Trigonal Cu3AuS2 from first principles

This crystal was modelled from Ag3AuS2 (P1) by replacing Ag by Cu.

Method
VASP relaxed the cell in PBEsol, with PBE PAW potentials (S, Cu, Au), a 520 eV cutoff, Gaussian smearing of 0.02 eV. A copy was also relaxed with the machine-learned potential MACE-MPA-0.

Computing times, on virtual CPUs of a shared AMD EPYC server
Method | k-points | One run
PBEsol (VASP) | 5×5×5 | not given
PBEsol+U (Elk) | 5×5×5 | 12 min on 4 CPUs
r2SCAN (VASP) | 5×5×5 | not given
HSE12s (VASP) | 3×3×3 | not given
MACE-MPA-0 | n/a | under 1 s on 1 CPU
One run is the wall time to compute the 6-atom cell from scratch, at fixed geometry with those k-points, plus any analysis of its bands, orbitals and charges, which differs between methods. Semilocal runs correct the energies, forces and stresses of HSE12s (VASP) for a coarse k-mesh, and a single run's time leaves them out.

The formation energy's elemental references include the S8 molecule. HSE12s is a refit of the screened hybrid HSE06, with more exact exchange of half the range.

Structure
The crystal is trigonal, R32 (No. 155, hexagonal axes), with a = 6.894 Å, c = 7.960 Å. Its sites are S 6c (0, 0, 0.212); Cu 9e (0, 0.6090, 1/2); Au 3b (0, 0, 1/2).

Properties
Property | Method and value
Band gap (eV) | PBEsol gives 0.95, HSE12s gives 2.18, PBEsol+U gives 1.37
Formation energy (eV/atom) | PBEsol gives −0.082, MACE-MPA-0 gives −0.115
Volume per atom (Å³) | PBEsol gives 18.20, MACE-MPA-0 gives 21.02
Mean static permittivity | PBEsol gives 16.4
Bulk modulus (GPa) | PBEsol gives 71, MACE-MPA-0 gives 32
Harmonic-mean electron mass (m_e) | HSE12s gives 0.654
Harmonic-mean hole mass (m_e) | PBEsol gives 1.20, HSE12s gives 1.11
Long-wavelength refractive index | PBEsol gives 3.46
Shear modulus (GPa) | PBEsol gives 9, MACE-MPA-0 gives 4

In PBEsol the gap is indirect; the valence edge is mainly Cu d. The hybrid HSE06 in the program VASP has no result, as it relaxes the crystal to another structure.

Stability
At 0 K, PBEsol finds no imaginary vibration at the zone centre, though SG4 in the program VASP finds almost no stiffness against one strain.